Crystal record: Hf3WO8 (Cmmm)

The starting structure is that of HfO2 (P4_2/mnm), with 1/4 of the Hf replaced by W in one ordered arrangement.

How was it computed?
Structure relaxed by PBE in the program GPAW. Relaxed separately: the machine-learned potential MACE-MPA-0.

Computing times, on virtual CPUs of a shared server
Method | k-points | One run
PBE (GPAW) | 6×6×5 | 2.4 min on 8 CPUs
MACE-MPA-0 | n/a | under 1 s on 1 CPU
One run is the wall time to compute the 12-atom cell from scratch, at fixed geometry with those k-points, plus any analysis of its bands, orbitals and charges, which differs between methods.

The density of states is a broadened average over interpolated bands, and can be 20% or more from the value at the Fermi level itself. The orbitals' densities at the program's own Fermi level add up to more than the PBE density of states. Two such values in three are over 10% too low, and some by half.

Where are the atoms?
{"space_group": "Cmmm (No. 65)", "abc_angstrom": [6.85, 6.927, 6.358], "angles": [90, 90, 90], "sites": [["O", "8n", 0, 0.1957, 0.2595], ["O", "4g", 0.3046, 0, 0], ["O", "4h", 0.2952, 0, 0.5], ["Hf", "2a", 0, 0, 0], ["Hf", "4l", 0, 0.5, 0.2511], ["W", "2d", 0, 0, 0.5]]}

What does the calculation predict?
Formation energy (eV/atom): PBE gives −2.916
Volume per atom (Å³): PBE gives 12.57, MACE-MPA-0 gives 12.71
Bulk modulus (GPa): MACE-MPA-0 gives 198
Density of states within 0.4 eV of E_F (states/eV per atom): PBE gives 0.52

It has no band gap in PBE, and the states at the Fermi level are mainly W d.

What is known of its stability?
At 0 K, MACE-MPA-0 finds no imaginary vibration in a supercell of 48 atoms.